Crystal record: CoV2S6 (C2/m)

CoV2S6 was modelled from MnV2S6 (C2/m) by replacing Mn by Fe, then replacing Fe by Co.

VASP relaxed the cell in r2SCAN+D3(BJ), with PBE PAW potentials (S, V_sv, Co), a 500 eV cutoff, Gaussian smearing of 0.1 eV. A copy was also relaxed with rev-vdW-DF2 (VASP).

Computing times, on virtual CPUs of a shared Intel Xeon server
Method | k-points | One run
r2SCAN+D3(BJ) (VASP) | 9×5×9 | not given
rev-vdW-DF2 (VASP) | 9×5×9 | not given
MS-PBEl (VASP) | 9×5×9 | not given
PBEsol+DMFT (w2dynamics) | 12×6×12 | 20 min on 8 CPUs
One run is the wall time to compute the 9-atom cell from scratch, at fixed geometry with those k-points, plus any analysis of its bands, orbitals and charges, which differs between methods. DMFT's k-points and times are for primitive cells, which can have fewer atoms, and one run covers its bands and all the iterations of its loop.

A machine-learned potential finds that this structure, once disturbed, distorts and gains at least 28 meV per atom. The properties listed below are for a state with no moment on Co. The formation energy's elemental references include the S8 molecule. The density of states is a broadened average over interpolated bands, and can be 20% or more from the value at the Fermi level itself.

Method | Formation energy (eV/atom) | Volume per atom (Å³) | Density of states at E_F (states/eV per atom)
r2SCAN+D3(BJ) | −0.827 | 17.07 | 0.64
rev-vdW-DF2 | −0.816 | 16.89 | 0.73

It has no band gap in r2SCAN+D3(BJ), and the states at the Fermi level are mainly V d. Dynamical mean-field theory (PBEsol+DMFT in w2dynamics; U = 7.3 eV and J = 0.88 eV on Co d; U = 4.9 eV and J = 0.64 eV on V d; a static U of 3 eV on S p) describes the paramagnet at 600 K. Such results depend on U and J, and some true Mott insulators stay metals. The paramagnet is a Fermi liquid. It has a mass enhancement of 1.3 and no large unscreened d moment.

The crystal is monoclinic (C2/m). Its primitive cell in extended XYZ format, in Å:
9
Lattice="3.2052 0 0 0 -2.4419 -6.5284 -1.6026 7.3323 -0.0306" pbc="T T T"
S 0 2.191 -0.571
S 1.603 2.7 -5.988
S 0 1.03 -3.761
S 1.603 3.86 -2.798
S 1.603 -1.844 -5.054
S 0 6.734 -1.505
V 0 3.321 -4.412
V 1.603 1.569 -2.147
Co 0 0 0